Relaxed structures: Pt2In3

In Pt2In3, one In atom in 18 (6-fold site) was replaced by Fe, Sb or Bi. All runs used one cell of 30 atoms, in which the atoms and the lattice relaxed.

Pt2In3 (P-3m1), relaxed in PBEsol:
{"group": "P-3m1", "cell": {"a": 4.543, "c": 5.544}, "sites": [["In", "1a", 0, 0, 0], ["In", "2d", "1/3", "2/3", 0.6492], ["Pt", "2d", "1/3", "2/3", 0.1601]]}

Fe substituting for In (6-fold site) in Pt2In3 (P-3m1), 1 in 18, spin-polarized, relaxed in PBEsol:
{"group": "P-31m", "cell": {"a": 7.827, "c": 11.063}, "sites": [["Fe", "1a", 0, 0, 0], ["In", "1b", 0, 0, 0.5], ["In", "2c", "1/3", "2/3", 0], ["In", "2d", "1/3", "2/3", 0.5], ["In", "6k", 0, 0.331, 0.8261], ["In", "6k", 0, 0.3365, 0.3228], ["Pt", "6k", 0, 0.3215, 0.0776], ["Pt", "6k", 0, 0.3315, 0.5807]]}

Fe substituting for In (6-fold site) in Pt2In3 (P-3m1), 1 in 18, spin-polarized, relaxed in r2SCAN:
{"group": "P-31m", "cell": {"a": 7.862, "c": 11.143}, "sites": [["Fe", "1a", 0, 0, 0], ["In", "1b", 0, 0, 0.5], ["In", "2c", "1/3", "2/3", 0], ["In", "2d", "1/3", "2/3", 0.5], ["In", "6k", 0, 0.3323, 0.8271], ["In", "6k", 0, 0.3359, 0.3237], ["Pt", "6k", 0, 0.3221, 0.0797], ["Pt", "6k", 0, 0.3316, 0.5825]]}

Sb substituting for In (6-fold site) in Pt2In3 (P-3m1), 1 in 18, relaxed in PBEsol:
{"group": "P-31m", "cell": {"a": 7.876, "c": 11.145}, "sites": [["In", "1b", 0, 0, 0.5], ["In", "2c", "1/3", "2/3", 0], ["In", "2d", "1/3", "2/3", 0.5], ["In", "6k", 0, 0.33, 0.3269], ["In", "6k", 0, 0.3377, 0.8234], ["Pt", "6k", 0, 0.3315, 0.083], ["Pt", "6k", 0, 0.335, 0.5803], ["Sb", "1a", 0, 0, 0]]}

Sb substituting for In (6-fold site) in Pt2In3 (P-3m1), 1 in 18, relaxed in r2SCAN:
{"group": "P-31m", "cell": {"a": 7.9, "c": 11.225}, "sites": [["In", "1b", 0, 0, 0.5], ["In", "2c", "1/3", "2/3", 0], ["In", "2d", "1/3", "2/3", 0.5], ["In", "6k", 0, 0.3294, 0.3281], ["In", "6k", 0, 0.3393, 0.8237], ["Pt", "6k", 0, 0.3299, 0.0856], ["Pt", "6k", 0, 0.3355, 0.5819], ["Sb", "1a", 0, 0, 0]]}

Bi substituting for In (6-fold site) in Pt2In3 (P-3m1), 1 in 18, relaxed in PBEsol:
{"group": "P-31m", "cell": {"a": 7.935, "c": 11.101}, "sites": [["Bi", "1a", 0, 0, 0], ["In", "1b", 0, 0, 0.5], ["In", "2c", "1/3", "2/3", 0], ["In", "2d", "1/3", "2/3", 0.5], ["In", "6k", 0, 0.3296, 0.824], ["In", "6k", 0, 0.3329, 0.3275], ["Pt", "6k", 0, 0.3339, 0.5801], ["Pt", "6k", 0, 0.3455, 0.0845]]}

Bi substituting for In (6-fold site) in Pt2In3 (P-3m1), 1 in 18, relaxed in r2SCAN:
{"group": "P-31m", "cell": {"a": 7.955, "c": 11.205}, "sites": [["Bi", "1a", 0, 0, 0], ["In", "1b", 0, 0, 0.5], ["In", "2c", "1/3", "2/3", 0], ["In", "2d", "1/3", "2/3", 0.5], ["In", "6k", 0, 0.3302, 0.8241], ["In", "6k", 0, 0.3324, 0.3288], ["Pt", "6k", 0, 0.3346, 0.5817], ["Pt", "6k", 0, 0.3455, 0.0874]]}
